Relaxed structures: Hf3CN2

Biaxial strain was applied to Hf3CN2 in the (001) plane. Positive strain is tensile. Indices refer to the conventional cell of the ordered crystal (P21/m). On the cubic axes of the simpler crystal in which C and N aren't told apart, (001) is of the type {111}. The atoms and the rest of the lattice relaxed, so that the only stress is the imposed one.

Hf3CN2 (P21/m), -2% biaxial strain in the (001) plane, relaxed in r2SCAN (VASP):
{"group": "P2_1/m", "cell": {"a": 5.471, "b": 3.157, "c": 7.99, "beta": 90.01}, "sites": [["C", "2e", 0.4159, 0.25, 0.6684], ["Hf", "2e", 0.0863, 0.25, 0.8317], ["Hf", "2e", 0.2532, 0.75, 0.5012], ["Hf", "2e", 0.4184, 0.25, 0.1689], ["N", "2e", 0.0823, 0.25, 0.3291], ["N", "2e", 0.2469, 0.75, 0.9984]]}

Hf3CN2 (P21/m), -2% biaxial strain in the (001) plane, relaxed in PBEsol (VASP):
{"group": "P2_1/m", "cell": {"a": 5.443, "b": 3.142, "c": 7.958, "beta": 90.02}, "sites": [["C", "2e", 0.416, 0.25, 0.6681], ["Hf", "2e", 0.0854, 0.25, 0.8322], ["Hf", "2e", 0.252, 0.75, 0.5008], ["Hf", "2e", 0.4178, 0.25, 0.1682], ["N", "2e", 0.0825, 0.25, 0.3298], ["N", "2e", 0.2477, 0.75, 0.9984]]}

Hf3CN2 (P21/m), -1% biaxial strain in the (001) plane, relaxed in r2SCAN (VASP):
{"group": "P2_1/m", "cell": {"a": 5.527, "b": 3.189, "c": 7.934, "beta": 90.01}, "sites": [["C", "2e", 0.4158, 0.25, 0.6686], ["Hf", "2e", 0.0867, 0.25, 0.8315], ["Hf", "2e", 0.2538, 0.75, 0.501], ["Hf", "2e", 0.4188, 0.25, 0.1689], ["N", "2e", 0.0821, 0.25, 0.329], ["N", "2e", 0.2464, 0.75, 0.9987]]}

Hf3CN2 (P21/m), -1% biaxial strain in the (001) plane, relaxed in PBEsol (VASP):
{"group": "P2_1/m", "cell": {"a": 5.499, "b": 3.174, "c": 7.898, "beta": 90.02}, "sites": [["C", "2e", 0.4159, 0.25, 0.6683], ["Hf", "2e", 0.0856, 0.25, 0.8321], ["Hf", "2e", 0.2525, 0.75, 0.5006], ["Hf", "2e", 0.4182, 0.25, 0.1681], ["N", "2e", 0.0824, 0.25, 0.3297], ["N", "2e", 0.2473, 0.75, 0.9986]]}

Hf3CN2 (P21/m), +1% biaxial strain in the (001) plane, relaxed in r2SCAN (VASP):
{"group": "P2_1/m", "cell": {"a": 5.639, "b": 3.253, "c": 7.833, "beta": 90.06}, "sites": [["C", "2e", 0.4155, 0.25, 0.6691], ["Hf", "2e", 0.0874, 0.25, 0.8311], ["Hf", "2e", 0.2549, 0.75, 0.5005], ["Hf", "2e", 0.4196, 0.25, 0.1689], ["N", "2e", 0.0818, 0.25, 0.3287], ["N", "2e", 0.2452, 0.75, 0.9991]]}

Hf3CN2 (P21/m), +1% biaxial strain in the (001) plane, relaxed in PBEsol (VASP):
{"group": "P2_1/m", "cell": {"a": 5.61, "b": 3.238, "c": 7.788, "beta": 90.07}, "sites": [["C", "2e", 0.4156, 0.25, 0.6687], ["Hf", "2e", 0.0863, 0.25, 0.8318], ["Hf", "2e", 0.2535, 0.75, 0.5002], ["Hf", "2e", 0.4189, 0.25, 0.168], ["N", "2e", 0.0821, 0.25, 0.3294], ["N", "2e", 0.2463, 0.75, 0.9991]]}

Hf3CN2 (P21/m), +2% biaxial strain in the (001) plane, relaxed in r2SCAN (VASP):
{"group": "P2_1/m", "cell": {"a": 5.695, "b": 3.286, "c": 7.787, "beta": 90.1}, "sites": [["C", "2e", 0.4154, 0.25, 0.6693], ["Hf", "2e", 0.0879, 0.25, 0.8309], ["Hf", "2e", 0.2555, 0.75, 0.5003], ["Hf", "2e", 0.4199, 0.25, 0.1689], ["N", "2e", 0.0816, 0.25, 0.3285], ["N", "2e", 0.2447, 0.75, 0.9993]]}

Hf3CN2 (P21/m), +2% biaxial strain in the (001) plane, relaxed in PBEsol (VASP):
{"group": "P2_1/m", "cell": {"a": 5.665, "b": 3.27, "c": 7.739, "beta": 90.1}, "sites": [["C", "2e", 0.4155, 0.25, 0.6689], ["Hf", "2e", 0.0866, 0.25, 0.8317], ["Hf", "2e", 0.254, 0.75, 0.5], ["Hf", "2e", 0.4192, 0.25, 0.168], ["N", "2e", 0.082, 0.25, 0.3293], ["N", "2e", 0.2457, 0.75, 0.9993]]}

Hf3CN2 (P21/m), +2% biaxial strain in the (001) plane, other dimensions held, relaxed in r2SCAN (VASP):
{"group": "P2_1/m", "cell": {"a": 5.695, "b": 3.286, "c": 7.882, "beta": 90.04}, "sites": [["C", "2e", 0.4155, 0.25, 0.6693], ["Hf", "2e", 0.0879, 0.25, 0.8309], ["Hf", "2e", 0.2557, 0.75, 0.5007], ["Hf", "2e", 0.4199, 0.25, 0.1693], ["N", "2e", 0.0816, 0.25, 0.3282], ["N", "2e", 0.2449, 0.75, 0.999]]}

Hf3CN2 (P21/m), +2% biaxial strain in the (001) plane, other dimensions held, relaxed in PBEsol (VASP):
{"group": "P2_1/m", "cell": {"a": 5.665, "b": 3.27, "c": 7.841, "beta": 90.03}, "sites": [["C", "2e", 0.4156, 0.25, 0.6688], ["Hf", "2e", 0.0867, 0.25, 0.8316], ["Hf", "2e", 0.2541, 0.75, 0.5003], ["Hf", "2e", 0.4192, 0.25, 0.1684], ["N", "2e", 0.082, 0.25, 0.3291], ["N", "2e", 0.246, 0.75, 0.999]]}
